Crystal record: Sn3Si5C6Ge2 (R3m)

The starting structure is that of SiC (R3m), with 1/4 of the C replaced by Ge and 3/8 of the Si replaced by Sn in one ordered arrangement.

Our DFT code relaxed the cell in r2SCAN+rVV10, with our DFT code's soft PAW datasets, plane waves to 500 eV, Gaussian smearing of 0.1 eV.

Computing times, on virtual CPUs of a shared AMD EPYC server
Method | k-points | One run
r2SCAN+rVV10 (our DFT code) | 11×11×11 | 3.2 min on 4 CPUs
r2SCAN+rVV10 (VASP) | 11×11×11 | not given
r2SCAN+SOC (our DFT code) | 11×11×11 | 4.1 min on 8 CPUs
v2-sregTM (VASP) | 11×11×11 | not given
HSE06 (our DFT code) | 10×10×10 | 5.9 min on 16 CPUs
HISS (our DFT code) | 10×10×10 | 2.6 min on 16 CPUs
One run is the wall time to compute the 16-atom cell from scratch, at fixed geometry with those k-points, plus any analysis of its bands, orbitals and charges, which differs between methods.

The formation energy's elemental references include diamond-cubic C. The density of states is a broadened average over interpolated bands, and can be 20% or more from the value at the Fermi level itself.

Trigonal, R3m (No. 160, hexagonal axes), with a = 3.275 Å, c = 77.265 Å
C 3a (0, 0, 0.0316), 3a (0, 0, 0.9206), 3a (0, 0, 0.2932), 3a (0, 0, 0.1423), 3a (0, 0, 0.6663), 3a (0, 0, 0.7304)
Si 3a (0, 0, 0.1182), 3a (0, 0, 0.4043), 3a (0, 0, 0.0068), 3a (0, 0, 0.4841), 3a (0, 0, 0.7056)
Ge 3a (0, 0, 0.5160), 3a (0, 0, 0.4351)
Sn 3a (0, 0, 0.6374), 3a (0, 0, 0.2650), 3a (0, 0, 0.8922)

Property | r2SCAN+rVV10
Formation energy (eV/atom) | 0.354
Density of states within 0.4 eV of E_F (states/eV per atom) | 0.12

In r2SCAN+rVV10 it is unstable against its elements.